Relaxed structures: PaN

In PaN, one Pa atom in 27 was replaced by Y or Ta. All runs used one cell of 54 atoms, in which the atoms and the lattice relaxed.

PaN (Fm-3m), relaxed in r2SCAN:
{"group": "Fm-3m", "cell": {"a": 4.945}, "sites": [["N", "4b", 0, 0, 0.5], ["Pa", "4a", 0, 0, 0]]}

PaN (Fm-3m), relaxed in PBEsol:
{"group": "Fm-3m", "cell": {"a": 4.904}, "sites": [["N", "4b", 0, 0, 0.5], ["Pa", "4a", 0, 0, 0]]}

Y substituting for Pa in PaN (Fm-3m), 1 in 27, relaxed in r2SCAN:
{"group": "Fm-3m", "cell": {"a": 14.824}, "sites": [["N", "4b", 0, 0, 0.5], ["N", "24e", 0, 0, 0.1661], ["N", "32f", 0.1664, 0.1664, 0.1664], ["N", "48i", 0, 0.1668, 0.3332], ["Pa", "24e", 0, 0, 0.3336], ["Pa", "32f", 0.1667, 0.1667, 0.3333], ["Pa", "48h", 0, 0.1663, 0.1663], ["Y", "4a", 0, 0, 0]]}

Y substituting for Pa in PaN (Fm-3m), 1 in 27, relaxed in PBEsol:
{"group": "Fm-3m", "cell": {"a": 14.703}, "sites": [["N", "4b", 0, 0, 0.5], ["N", "24e", 0, 0, 0.1663], ["N", "32f", 0.1664, 0.1664, 0.1664], ["N", "48i", 0, 0.1668, 0.3332], ["Pa", "24e", 0, 0, 0.3336], ["Pa", "32f", 0.1667, 0.1667, 0.3333], ["Pa", "48h", 0, 0.1662, 0.1662], ["Y", "4a", 0, 0, 0]]}

Ta substituting for Pa in PaN (Fm-3m), 1 in 27, relaxed in r2SCAN:
{"group": "Fm-3m", "cell": {"a": 14.77}, "sites": [["N", "4b", 0, 0, 0.5], ["N", "24e", 0, 0, 0.1547], ["N", "32f", 0.1664, 0.1664, 0.1664], ["N", "48i", 0, 0.1673, 0.3327], ["Pa", "24e", 0, 0, 0.3321], ["Pa", "32f", 0.1665, 0.1665, 0.3335], ["Pa", "48h", 0, 0.1654, 0.1654], ["Ta", "4a", 0, 0, 0]]}

Ta substituting for Pa in PaN (Fm-3m), 1 in 27, relaxed in PBEsol:
{"group": "Fm-3m", "cell": {"a": 14.649}, "sites": [["N", "4b", 0, 0, 0.5], ["N", "24e", 0, 0, 0.1552], ["N", "32f", 0.1665, 0.1665, 0.1665], ["N", "48i", 0, 0.1674, 0.3326], ["Pa", "24e", 0, 0, 0.332], ["Pa", "32f", 0.1666, 0.1666, 0.3334], ["Pa", "48h", 0, 0.1653, 0.1653], ["Ta", "4a", 0, 0, 0]]}
